Relaxed structures: WMoO6

Shear strain was applied to WMoO6 between [010] and [001]. The strain is the decrease of the right angle between them, in hundredths of a radian. Indices refer to the conventional cell of the ordered crystal (Imma). On the tetragonal axes of the simpler crystal in which Mo and W aren't told apart, [001] is of the type <001> and [010] is of the type <110>. Only the atoms relaxed in the strained cells.

WMoO6 (Imma), +1.8% shear strain between [010] and [001], relaxed in r2SCAN (VASP):
{"group": "C2/m", "cell": {"a": 10.887, "b": 7.487, "c": 7.488, "beta": 132.41}, "sites": [["Mo", "4i", 0.0382, 0, 0.2875], ["O", "2a", 0, 0, 0], ["O", "2b", 0, 0.5, 0], ["O", "2c", 0, 0, 0.5], ["O", "2d", 0, 0.5, 0.5], ["O", "4i", 0.246, 0, 0.9979], ["O", "4i", 0.2479, 0.5, 0.4998], ["O", "8j", 0.0018, 0.2497, 0.2517], ["W", "4i", 0.0377, 0.5, 0.787]]}

WMoO6 (Imma), +1.8% shear strain between [010] and [001], relaxed in PBEsol (VASP):
{"group": "C2/m", "cell": {"a": 10.82, "b": 7.499, "c": 7.5, "beta": 132.84}, "sites": [["Mo", "4i", 0.0356, 0, 0.2849], ["O", "2a", 0, 0, 0], ["O", "2b", 0, 0.5, 0], ["O", "2c", 0, 0, 0.5], ["O", "2d", 0, 0.5, 0.5], ["O", "4i", 0.2444, 0, 0.9961], ["O", "4i", 0.2462, 0.5, 0.4978], ["O", "8j", 0.0016, 0.2494, 0.2515], ["W", "4i", 0.0349, 0.5, 0.7843]]}

WMoO6 (Imma), +3.6% shear strain between [010] and [001], relaxed in r2SCAN (VASP):
{"group": "C2/m", "cell": {"a": 10.788, "b": 7.487, "c": 7.488, "beta": 131.86}, "sites": [["Mo", "4i", 0.0382, 0, 0.2868], ["O", "2a", 0, 0, 0], ["O", "2b", 0, 0.5, 0], ["O", "2c", 0, 0, 0.5], ["O", "2d", 0, 0.5, 0.5], ["O", "4i", 0.2461, 0, 0.9999], ["O", "4i", 0.248, 0.5, 0.5016], ["O", "8j", 0.0017, 0.2497, 0.2516], ["W", "4i", 0.0376, 0.5, 0.7863]]}

WMoO6 (Imma), +3.6% shear strain between [010] and [001], relaxed in PBEsol (VASP):
{"group": "C2/m", "cell": {"a": 10.722, "b": 7.499, "c": 7.501, "beta": 132.29}, "sites": [["Mo", "4i", 0.0355, 0, 0.2843], ["O", "2a", 0, 0, 0], ["O", "2b", 0, 0.5, 0], ["O", "2c", 0, 0, 0.5], ["O", "2d", 0, 0.5, 0.5], ["O", "4i", 0.2445, 0, 0.9978], ["O", "4i", 0.2462, 0.5, 0.4994], ["O", "8j", 0.0016, 0.2494, 0.2515], ["W", "4i", 0.0349, 0.5, 0.7837]]}

WMoO6 (Imma), +5.4% shear strain between [010] and [001], relaxed in r2SCAN (VASP):
{"group": "C2/m", "cell": {"a": 10.689, "b": 7.487, "c": 7.49, "beta": 131.31}, "sites": [["Mo", "4i", 0.0381, 0, 0.2861], ["O", "2a", 0, 0, 0], ["O", "2b", 0, 0.5, 0], ["O", "2c", 0, 0, 0.5], ["O", "2d", 0, 0.5, 0.5], ["O", "4i", 0.2462, 0, 0.0019], ["O", "4i", 0.2481, 0.5, 0.5035], ["O", "8j", 0.0017, 0.2497, 0.2516], ["W", "4i", 0.0376, 0.5, 0.7856]]}

WMoO6 (Imma), +5.4% shear strain between [010] and [001], relaxed in PBEsol (VASP):
{"group": "C2/m", "cell": {"a": 10.624, "b": 7.499, "c": 7.503, "beta": 131.75}, "sites": [["Mo", "4i", 0.0355, 0, 0.2837], ["O", "2a", 0, 0, 0], ["O", "2b", 0, 0.5, 0], ["O", "2c", 0, 0, 0.5], ["O", "2d", 0, 0.5, 0.5], ["O", "4i", 0.2445, 0, 0.9995], ["O", "4i", 0.2463, 0.5, 0.501], ["O", "8j", 0.0016, 0.2494, 0.2515], ["W", "4i", 0.0348, 0.5, 0.7831]]}
